Crystal record: TlGaTe2 (P4/mmm)

This crystal was modelled from InGaTe2 (I4/mcm; itself made from InTe by substitution) by replacing In by Ag, then replacing Ag by Tl.

We optimised the atoms and lattice with plane-wave PBEsol in GPAW, keeping the symmetry. For comparison we relaxed it with the machine-learned potential MACE-MPA-0.

Computing times, on virtual CPUs of a shared server
Method | k-points | One run
PBEsol (GPAW) | 8×8×8 | 3.7 min on 2 CPUs
MACE-MPA-0 | n/a | under 1 s on 1 CPU
One run is the wall time to compute the 8-atom cell from scratch, at fixed geometry with those k-points, plus any analysis of its bands, orbitals and charges, which differs between methods.

A machine-learned potential finds that this structure, once disturbed, distorts and gains at least 82 meV per atom. The density of states is a broadened average over interpolated bands, and can be 20% or more from the value at the Fermi level itself. The orbitals' densities at the program's own Fermi level add up to more than the PBEsol density of states. Two such values in three are over 10% too low, and some by half.

data_TlGaTe2
_symmetry_space_group_name_H-M 'P4/mmm'
_symmetry_Int_Tables_number 123
_cell_length_a 5.987
_cell_length_b 5.987
_cell_length_c 3.139
_cell_angle_alpha 90
_cell_angle_beta 90
_cell_angle_gamma 90
loop_
_atom_site_label
_atom_site_fract_x
_atom_site_fract_y
_atom_site_fract_z
Ga1 0 0 0.5
Tl1 0.5 0.5 0.5
Te1 0 0.5 0

Method | Formation energy (eV/atom) | Volume per atom (Å³) | Bulk modulus (GPa) | Density of states within 0.4 eV of E_F (states/eV per atom)
PBEsol | −0.014 | 28.13 | n/a | 0.55
MACE-MPA-0 | −0.089 | 30.94 | 31 | n/a

It has no band gap in PBEsol, and the states at the Fermi level are mainly Te p.

At 0 K, MACE-MPA-0 finds it unstable, with imaginary vibration at the zone centre (down to 68i cm⁻¹).